Relaxed structures: NiPd3InBi

In NiPd3InBi, every Bi atom was replaced by Sn or Sb. Each began in the structure of NiPd3InBi, and the atoms and the lattice relaxed within its symmetry.

NiPd3InBi (P3m1), unstable to distortion according to a learned potential, relaxed in OFR2 (VASP):
{"group": "P3m1", "cell": {"a": 4.55, "c": 5.564}, "sites": [["Bi", "1b", "1/3", "2/3", 0.297], ["In", "1c", "2/3", "1/3", 0.7166], ["Ni", "1a", 0, 0, 0.5006], ["Pd", "1a", 0, 0, 0.9849], ["Pd", "1b", "1/3", "2/3", 0.7911], ["Pd", "1c", "2/3", "1/3", 0.2097]]}

NiPd3InSn (P3m1), unstable to distortion according to a learned potential, relaxed in PBEsol (GPAW):
{"group": "P3m1", "cell": {"a": 4.47, "c": 5.471}, "sites": [["In", "1c", "2/3", "1/3", 0.7385], ["Ni", "1a", 0, 0, 0.4977], ["Pd", "1a", 0, 0, 0.9994], ["Pd", "1b", "1/3", "2/3", 0.7559], ["Pd", "1c", "2/3", "1/3", 0.2441], ["Sn", "1b", "1/3", "2/3", 0.2644]]}

NiPd3InSn (P3m1), unstable to distortion according to a learned potential, relaxed in OFR2 (VASP):
{"group": "P3m1", "cell": {"a": 4.476, "c": 5.48}, "sites": [["In", "1c", "2/3", "1/3", 0.7408], ["Ni", "1a", 0, 0, 0.4973], ["Pd", "1a", 0, 0, 0.9992], ["Pd", "1b", "1/3", "2/3", 0.7536], ["Pd", "1c", "2/3", "1/3", 0.2465], ["Sn", "1b", "1/3", "2/3", 0.2625]]}

NiPd3InSb (P3m1), unstable to distortion according to a learned potential, relaxed in PBEsol (GPAW):
{"group": "P3m1", "cell": {"a": 4.477, "c": 5.485}, "sites": [["In", "1c", "2/3", "1/3", 0.738], ["Ni", "1a", 0, 0, 0.4954], ["Pd", "1a", 0, 0, 0.9966], ["Pd", "1b", "1/3", "2/3", 0.7587], ["Pd", "1c", "2/3", "1/3", 0.2421], ["Sb", "1b", "1/3", "2/3", 0.2691]]}

NiPd3InSb (P3m1), unstable to distortion according to a learned potential, relaxed in OFR2 (VASP):
{"group": "P3m1", "cell": {"a": 4.484, "c": 5.496}, "sites": [["In", "1c", "2/3", "1/3", 0.7403], ["Ni", "1a", 0, 0, 0.4954], ["Pd", "1a", 0, 0, 0.9959], ["Pd", "1b", "1/3", "2/3", 0.7562], ["Pd", "1c", "2/3", "1/3", 0.2446], ["Sb", "1b", "1/3", "2/3", 0.2675]]}
